Relaxed structures: Ti2WRh

Films of Ti2WRh with (110) faces were cut to different thicknesses. Each has the bulk's composition, and bare surfaces. The in-plane lattice was held at the bulk's, and all atoms relaxed.

Ti2WRh (P4/mmm), relaxed in PBEsol:
{"group": "P4/mmm", "cell": {"a": 3.091, "c": 6.256}, "sites": [["Rh", "1d", 0.5, 0.5, 0.5], ["Ti", "2g", 0, 0, 0.2502], ["W", "1c", 0.5, 0.5, 0]]}

Ti2WRh (P4/mmm), relaxed in r2SCAN+rVV10:
{"group": "P4/mmm", "cell": {"a": 3.1, "c": 6.294}, "sites": [["Rh", "1d", 0.5, 0.5, 0.5], ["Ti", "2g", 0, 0, 0.2502], ["W", "1c", 0.5, 0.5, 0]]}

The (110) surface of Ti2WRh (P4/mmm), 4.4 Å film, relaxed in r2SCAN:
8
Lattice="6.3122 0 0 0 4.3966 0 0 0 15.1858" pbc="T T F"
Ti 1.709 2.198 6.374
Ti 4.603 2.198 6.374
Rh 3.156 0 6.714
W 0 0 6.909
W 0 2.198 8.277
Rh 3.156 2.198 8.472
Ti 1.709 0 8.812
Ti 4.603 0 8.812

The (110) surface of Ti2WRh (P4/mmm), 4.4 Å film, relaxed in PBEsol:
8
Lattice="6.2558 0 0 0 4.3714 0 0 0 15.1858" pbc="T T F"
Ti 1.664 2.186 6.38
Ti 4.592 2.186 6.38
Rh 3.128 0 6.724
W 0 0 6.872
W 0 2.186 8.314
Rh 3.128 2.186 8.462
Ti 1.664 0 8.806
Ti 4.592 0 8.806

The (110) surface of Ti2WRh (P4/mmm), 4.4 Å film, relaxed in r2SCAN+rVV10:
8
Lattice="6.2941 0 0 0 4.3844 0 0 0 15.1858" pbc="T T F"
Ti 1.704 2.192 6.364
Ti 4.59 2.192 6.364
Rh 3.147 0 6.716
W 0 0 6.91
W 0 2.192 8.276
Rh 3.147 2.192 8.47
Ti 1.704 0 8.822
Ti 4.59 0 8.822

The (110) surface of Ti2WRh (P4/mmm), 6.6 Å film, relaxed in r2SCAN:
12
Lattice="6.3122 0 0 0 4.3966 0 0 0 17.3717" pbc="T T F"
W 0 0 6.504
Ti 1.573 2.198 6.534
Ti 4.74 2.198 6.534
Rh 3.156 0 6.645
Ti 1.569 0 8.686
Ti 4.743 0 8.686
W 0 2.198 8.686
Rh 3.156 2.198 8.686
Rh 3.156 0 10.727
Ti 1.573 2.198 10.838
Ti 4.74 2.198 10.838
W 0 0 10.868

The (110) surface of Ti2WRh (P4/mmm), 6.6 Å film, relaxed in PBEsol:
12
Lattice="6.2558 0 0 0 4.3714 0 0 0 17.3717" pbc="T T F"
W 0 0 6.53
Ti 1.562 2.186 6.542
Ti 4.694 2.186 6.542
Rh 3.128 0 6.66
Ti 1.555 0 8.686
Ti 4.701 0 8.686
W 0 2.186 8.686
Rh 3.128 2.186 8.686
Rh 3.128 0 10.712
W 0 0 10.842
Ti 1.562 2.186 10.83
Ti 4.694 2.186 10.83

The (110) surface of Ti2WRh (P4/mmm), 6.6 Å film, relaxed in r2SCAN+rVV10:
12
Lattice="6.2941 0 0 0 4.3844 0 0 0 17.3717" pbc="T T F"
W 0 0 6.505
Ti 1.57 2.192 6.533
Ti 4.724 2.192 6.533
Rh 3.147 0 6.648
Ti 1.565 0 8.686
Ti 4.729 0 8.686
W 0 2.192 8.686
Rh 3.147 2.192 8.686
Rh 3.147 0 10.723
Ti 1.57 2.192 10.839
Ti 4.724 2.192 10.839
W 0 0 10.866

The (110) surface of Ti2WRh (P4/mmm), 8.7 Å film, relaxed in r2SCAN:
16
Lattice="6.3122 0 0 0 4.3966 0 0 0 19.5575" pbc="T T F"
W 0 0 6.52
Ti 1.579 2.198 6.522
Ti 4.734 2.198 6.522
Rh 3.156 0 6.644
Ti 1.582 0 8.671
Ti 4.73 0 8.671
W 0 2.198 8.674
Rh 3.156 2.198 8.692
W 0 0 10.884
Rh 3.156 0 10.866
Ti 1.582 2.198 10.887
Ti 4.73 2.198 10.887
Rh 3.156 2.198 12.913
Ti 1.579 0 13.036
Ti 4.734 0 13.036
W 0 2.198 13.038

The (110) surface of Ti2WRh (P4/mmm), 8.7 Å film, relaxed in PBEsol:
16
Lattice="6.2558 0 0 0 4.3714 0 0 0 19.5575" pbc="T T F"
Ti 1.57 2.186 6.534
Ti 4.686 2.186 6.534
W 0 0 6.554
Rh 3.128 0 6.664
Ti 1.568 0 8.679
Ti 4.688 0 8.679
W 0 2.186 8.681
Rh 3.128 2.186 8.7
W 0 0 10.877
Rh 3.128 0 10.858
Ti 1.568 2.186 10.879
Ti 4.688 2.186 10.879
Rh 3.128 2.186 12.894
Ti 1.57 0 13.024
Ti 4.686 0 13.024
W 0 2.186 13.004

The (110) surface of Ti2WRh (P4/mmm), 8.7 Å film, relaxed in r2SCAN+rVV10:
16
Lattice="6.2941 0 0 0 4.3844 0 0 0 19.5575" pbc="T T F"
W 0 0 6.525
Ti 1.576 2.192 6.521
Ti 4.718 2.192 6.521
Rh 3.147 0 6.652
Ti 1.578 0 8.675
Ti 4.716 0 8.675
W 0 2.192 8.675
Rh 3.147 2.192 8.696
W 0 0 10.882
Rh 3.147 0 10.862
Ti 1.578 2.192 10.882
Ti 4.716 2.192 10.882
Rh 3.147 2.192 12.905
Ti 1.576 0 13.036
Ti 4.718 0 13.036
W 0 2.192 13.032
